Relaxed structures: CuBiTe2

In CuBiTe2, every Cu atom was replaced by Na or Au. Each began in the structure of CuBiTe2, and the atoms and the lattice relaxed within its symmetry.

NaBiTe2 (R3m), held on the lattice of CuBiTe2, relaxed in PBEsol (VASP):
{"group": "R3m", "cell": {"a": 4.339, "c": 23.192}, "sites": [["Bi", "3a", 0, 0, 0.0112], ["Na", "3a", 0, 0, 0.4968], ["Te", "3a", 0, 0, 0.1291], ["Te", "3a", 0, 0, 0.613]]}
